Relaxed structures: MgZn3Te4

A uniaxial stress strained MgZn3Te4 along [110]. Positive strain is tensile. The atoms and the rest of the lattice relaxed, so that the only stress is the imposed one.

MgZn3Te4 (I-42m), -0.8% uniaxial strain along [110], relaxed in PBEsol (VASP):
{"group": "Fmm2", "cell": {"a": 8.651, "b": 8.722, "c": 12.371}, "sites": [["Mg", "4a", 0, 0, 0.5007], ["Te", "8c", 0, 0.2399, 0.1287], ["Te", "8d", 0.2404, 0, 0.8706], ["Zn", "4a", 0, 0, 0.0001], ["Zn", "8b", 0.25, 0.25, 0.2503]]}

MgZn3Te4 (I-42m), +0.8% uniaxial strain along [110], relaxed in PBEsol (VASP):
{"group": "Fmm2", "cell": {"a": 8.719, "b": 8.79, "c": 12.256}, "sites": [["Mg", "4a", 0, 0, 0.5007], ["Te", "8c", 0, 0.2398, 0.1287], ["Te", "8d", 0.2403, 0, 0.8706], ["Zn", "4a", 0, 0, 0.0001], ["Zn", "8b", 0.25, 0.25, 0.2503]]}

MgZn3Te4 (I-42m), +1.6% uniaxial strain along [110], relaxed in PBEsol (VASP):
{"group": "Fmm2", "cell": {"a": 8.717, "b": 8.86, "c": 12.197}, "sites": [["Mg", "4a", 0, 0, 0.5013], ["Te", "8c", 0, 0.2396, 0.1283], ["Te", "8d", 0.2404, 0, 0.8702], ["Zn", "4a", 0, 0, 0.0003], ["Zn", "8b", 0.25, 0.25, 0.2506]]}

MgZn3Te4 (I-42m), +1.6% uniaxial strain along [110], other dimensions held, relaxed in PBEsol (VASP):
{"group": "Fmm2", "cell": {"a": 8.72, "b": 8.86, "c": 12.314}, "sites": [["Mg", "4a", 0, 0, 0.5013], ["Te", "8c", 0, 0.2396, 0.1284], ["Te", "8d", 0.2404, 0, 0.8703], ["Zn", "4a", 0, 0, 0.0002], ["Zn", "8b", 0.25, 0.25, 0.2506]]}
